TaSn2Se6 (C2/m)

The starting structure is a calculated one from the Alexandria database (agm005756264).

How was it computed?
r2SCAN+D3(BJ): meta-GGA DFT (our DFT code), gave the structure
rVV10: plane-wave DFT (our DFT code), relaxed for itself

Computing times, on virtual CPUs of a shared AMD EPYC server
Method | k-points | One run
r2SCAN+D3(BJ) (our DFT code) | 9×5×9 | 2.1 min on 2 CPUs
r2SCAN+D3(BJ) (VASP) | 9×5×9 | not given
rVV10 (our DFT code) | 9×5×9 | 2.5 min on 1 CPU
MVS (VASP) | 9×5×9 | not given
r2SCAN (our DFT code) | 9×5×9 | 62 s on 2 CPUs
HSE06+D3(BJ) (our DFT code) | 9×5×9 | 83 s on 16 CPUs
One run is the wall time to compute the 9-atom cell from scratch, at fixed geometry with those k-points, plus any analysis of its bands, orbitals and charges, which differs between methods.

The density of states is a broadened average over interpolated bands, and can be 20% or more from the value at the Fermi level itself.

What does the calculation predict?
Formation energy (eV/atom): r2SCAN+D3(BJ) gives −0.564, rVV10 gives −0.420
Volume per atom (Å³): r2SCAN+D3(BJ) gives 25.85, rVV10 gives 26.83
Density of states at E_F (states/eV per atom): r2SCAN+D3(BJ) gives 0.19, rVV10 gives 0.27

It has no band gap in r2SCAN+D3(BJ), and the states at the Fermi level are mainly Ta d and Se p. It has none in HSE06+D3(BJ) either.

Where are the atoms?
The crystal is monoclinic (C2/m). Its primitive cell in POSCAR format:
TaSn2Se6
1.0
0 3.6939 0
-1.8971 0 7.3691
8.4705 -1.8469 0.3003
Se Sn Ta
6 2 1
Direct
0.156 0.0698 0.3119
0.844 0.9302 0.6881
0.1681 0.5939 0.3362
0.8319 0.4061 0.6638
0.5008 0.7575 0.0015
0.4992 0.2425 0.9985
0.3332 0.6619 0.6663
0.6668 0.3381 0.3337
0 0 0